Relaxed structures: Ta3B2

In Ta3B2, one B atom in 12 was replaced by F or Se. All runs used one cell of 30 atoms, in which the atoms and the lattice relaxed.

F substituting for B in Ta3B2 (P4/mbm), 1 in 12, relaxed in r2SCAN:
{"group": "Amm2", "cell": {"a": 9.887, "b": 8.764, "c": 8.814}, "sites": [["B", "2a", 0, 0, 0.1247], ["B", "4c", 0.3287, 0, 0.8956], ["B", "4c", 0.3343, 0, 0.113], ["B", "4d", 0, 0.1078, 0.4992], ["B", "8f", 0.3363, 0.1106, 0.5003], ["F", "2a", 0, 0, 0.8036], ["Ta", "2b", 0.5, 0, 0.3248], ["Ta", "2b", 0.5, 0, 0.6799], ["Ta", "4c", 0.1673, 0, 0.3266], ["Ta", "4c", 0.1791, 0, 0.6676], ["Ta", "4d", 0, 0.2499, 0.2527], ["Ta", "4e", 0.5, 0.1759, 0.0033], ["Ta", "8f", 0.1696, 0.1826, 0.0095], ["Ta", "8f", 0.3338, 0.2497, 0.7529]]}

F substituting for B in Ta3B2 (P4/mbm), 1 in 12, relaxed in PBEsol:
{"group": "Amm2", "cell": {"a": 9.836, "b": 8.723, "c": 8.767}, "sites": [["B", "2a", 0, 0, 0.1249], ["B", "4c", 0.3294, 0, 0.8954], ["B", "4c", 0.3342, 0, 0.1125], ["B", "4d", 0, 0.1079, 0.4998], ["B", "8f", 0.3363, 0.1104, 0.5002], ["F", "2a", 0, 0, 0.8076], ["Ta", "2b", 0.5, 0, 0.3243], ["Ta", "2b", 0.5, 0, 0.6801], ["Ta", "4c", 0.1673, 0, 0.3265], ["Ta", "4c", 0.1786, 0, 0.6685], ["Ta", "4d", 0, 0.2499, 0.2519], ["Ta", "4e", 0.5, 0.1763, 0.0032], ["Ta", "8f", 0.1697, 0.1825, 0.0089], ["Ta", "8f", 0.3338, 0.2498, 0.7528]]}

Se substituting for B in Ta3B2 (P4/mbm), 1 in 12, relaxed in r2SCAN:
{"group": "Amm2", "cell": {"a": 9.952, "b": 8.791, "c": 8.852}, "sites": [["B", "2a", 0, 0, 0.1371], ["B", "4c", 0.335, 0, 0.8902], ["B", "4c", 0.3351, 0, 0.1101], ["B", "4d", 0, 0.1083, 0.499], ["B", "8f", 0.3364, 0.1102, 0.4989], ["Se", "2a", 0, 0, 0.8811], ["Ta", "2b", 0.5, 0, 0.3227], ["Ta", "2b", 0.5, 0, 0.6761], ["Ta", "4c", 0.1701, 0, 0.325], ["Ta", "4c", 0.1748, 0, 0.6646], ["Ta", "4d", 0, 0.244, 0.2464], ["Ta", "4e", 0.5, 0.1758, 0.0001], ["Ta", "8f", 0.1738, 0.182, 0.0037], ["Ta", "8f", 0.3355, 0.2499, 0.7504]]}

Se substituting for B in Ta3B2 (P4/mbm), 1 in 12, relaxed in PBEsol:
{"group": "Amm2", "cell": {"a": 9.893, "b": 8.752, "c": 8.809}, "sites": [["B", "2a", 0, 0, 0.1361], ["B", "4c", 0.335, 0, 0.8904], ["B", "4c", 0.3351, 0, 0.1099], ["B", "4d", 0, 0.1084, 0.499], ["B", "8f", 0.3365, 0.1101, 0.4989], ["Se", "2a", 0, 0, 0.8814], ["Ta", "2b", 0.5, 0, 0.3222], ["Ta", "2b", 0.5, 0, 0.6767], ["Ta", "4c", 0.1701, 0, 0.3248], ["Ta", "4c", 0.1746, 0, 0.6652], ["Ta", "4d", 0, 0.2441, 0.2465], ["Ta", "4e", 0.5, 0.1761, 0.0001], ["Ta", "8f", 0.1737, 0.1823, 0.0037], ["Ta", "8f", 0.3354, 0.25, 0.7505]]}
